Relaxed structures: TaNb2W3

Films of TaNb2W3 were cut with (110) or (101) faces. Each has the bulk's composition, and bare surfaces. Indices refer to the conventional cell of the ordered crystal (P4/mmm). On the cubic axes of the simpler crystal in which Nb and Ta aren't told apart, (110) is of the type {110} and (101) is of the type {310}. The in-plane lattice was held at the bulk's, and all atoms relaxed.

The (101) surface of TaNb2W3 (P4/mmm), 12.2 Å film, relaxed in r2SCAN:
24
Lattice="10.2067 0 0 0 3.226 0 0 0 24.1507" pbc="T T F"
Nb 6.005 0 6.599
W 1.006 1.613 6.692
Ta 9.227 0 7.476
W 4.137 1.613 7.482
Nb 2.051 0 8.486
W 7.118 1.613 8.459
Nb 5.111 0 9.549
W 10.203 1.613 9.506
Ta 8.161 0 10.545
W 3.071 1.613 10.559
Nb 1.026 0 11.549
W 6.133 1.613 11.575
Nb 4.082 0 12.602
W 9.182 1.613 12.576
Ta 7.154 0 13.605
W 2.037 1.613 13.592
Nb 10.204 0 14.602
W 5.112 1.613 14.644
Nb 3.057 0 15.664
W 8.197 1.613 15.691
Ta 6.088 0 16.675
W 0.971 1.613 16.669
W 4.102 1.613 17.458
Nb 9.31 0 17.552

The (101) surface of TaNb2W3 (P4/mmm), 12.2 Å film, relaxed in PBEsol:
24
Lattice="10.1413 0 0 0 3.2055 0 0 0 24.1507" pbc="T T F"
Nb 5.973 0 6.635
W 1.016 1.603 6.728
Ta 9.169 0 7.497
W 4.106 1.603 7.516
Nb 2.043 0 8.522
W 7.078 1.603 8.484
W 0 1.603 9.523
Nb 5.081 0 9.561
Ta 8.111 0 10.553
W 3.053 1.603 10.573
Nb 1.019 0 11.556
W 6.093 1.603 11.578
Nb 4.057 0 12.595
W 9.124 1.603 12.573
Ta 7.105 0 13.597
W 2.022 1.603 13.578
Nb 10.135 0 14.59
W 5.076 1.603 14.627
Nb 3.032 0 15.628
W 8.139 1.603 15.667
W 0.97 1.603 16.635
Ta 6.047 0 16.653
W 4.059 1.603 17.422
Nb 9.244 0 17.516

The (101) surface of TaNb2W3 (P4/mmm), 12.2 Å film, relaxed in r2SCAN+SOC:
24
Lattice="10.2112 0 0 0 3.2258 0 0 0 24.1507" pbc="T T F"
Nb 6.022 0 6.597
W 1.04 1.613 6.692
Ta 9.241 0 7.482
W 4.143 1.613 7.483
Nb 2.061 0 8.493
W 7.13 1.613 8.459
Nb 5.12 0 9.548
W -0.001 1.613 9.507
Ta 8.166 0 10.545
W 3.077 1.613 10.561
Nb 1.026 0 11.549
W 6.135 1.613 11.575
Nb 4.084 0 12.601
W 9.186 1.613 12.575
Ta 7.155 0 13.606
W 2.034 1.613 13.59
Nb 10.201 0 14.603
W 5.111 1.613 14.643
Nb 3.049 0 15.658
W 8.192 1.613 15.692
Ta 6.081 0 16.668
W 0.967 1.613 16.667
W 4.071 1.613 17.459
Nb 9.299 0 17.553
